Computed properties of Mg2Y2MnS6 (C2/m)

Mg2Y2MnS6 was modelled from Mg2Sc2MnS6 (C2/m) by replacing Sc by Y.

How was it computed?
We optimised the atoms and lattice with plane-wave r2SCAN in VASP, keeping the symmetry. We then ran the hybrid HSE06 (VASP) on the result. For comparison we relaxed it with PBEsol (VASP).

Computing times, on virtual CPUs of a shared Intel Xeon server
Method | k-points | One run
r2SCAN (VASP) | 5×5×4 | not given
r2SCAN (GPAW) | 5×5×4 | 9.4 min on 8 CPUs
PBEsol (VASP) | 5×5×4 | not given
rSCAN (VASP) | 5×5×4 | not given
TASK (VASP) | 5×5×4 | not given
HSE06 (VASP) | 3×3×3 | not given
PBEsol+DMFT (w2dynamics) | 6×6×6 | not given
One run is the wall time to compute the 11-atom cell from scratch, at fixed geometry with those k-points, plus any analysis of its bands, orbitals and charges, which differs between methods. DMFT's k-points and times are for primitive cells, which can have fewer atoms, and one run covers its bands and all the iterations of its loop.

The formation energy's elemental references include antiferromagnetic fcc Mn and the S8 molecule. The spins were started parallel, and another order may lie lower.

Where are the atoms?
data_Mg2Y2MnS6
_symmetry_space_group_name_H-M 'C2/m'
_symmetry_Int_Tables_number 12
_cell_length_a 6.593
_cell_length_b 11.57
_cell_length_c 6.449
_cell_angle_alpha 90
_cell_angle_beta 108.84
_cell_angle_gamma 90
loop_
_atom_site_label
_atom_site_fract_x
_atom_site_fract_y
_atom_site_fract_z
Mg1 0 0.1682 0
S1 0.2225 0 0.2539
S2 0.256 0.3281 0.2436
Y1 0 0.3373 0.5
Mn1 0 0 0.5

What does the calculation predict?
Band gap (eV): r2SCAN gives 1.49, HSE06 gives 2.37, PBEsol gives 0.51
Formation energy (eV/atom): r2SCAN gives −1.877, PBEsol gives −1.562
Spin moment per atom (μB): r2SCAN gives 0.45, HSE06 gives 0.45, PBEsol gives 0.45
Volume per atom (Å³): r2SCAN gives 21.16, PBEsol gives 20.48

In r2SCAN the valence edge is mainly S p and Mn d; the conduction edge is mainly Y d and Mn d. r2SCAN-L in the program VASP has no result, as it failed a test of convergence. Dynamical mean-field theory (PBEsol+DMFT in w2dynamics; U = 6 eV and J = 0.76 eV on Mn d; a static U of 3 eV on S p) describes the paramagnet at 600 K. Such results depend on U and J, and a gap is typically 0.6 eV off. The paramagnet is an insulator, whose states are 29% Mn d just below the gap and 3% just above. It has a gap of about 1.9 eV and unscreened d moments of up to 4.8 μB.

What is known of its stability?
At 0 K, the machine-learned potential MACE-MPA-0 finds it unstable, with imaginary vibration at the zone centre (down to 64i cm⁻¹).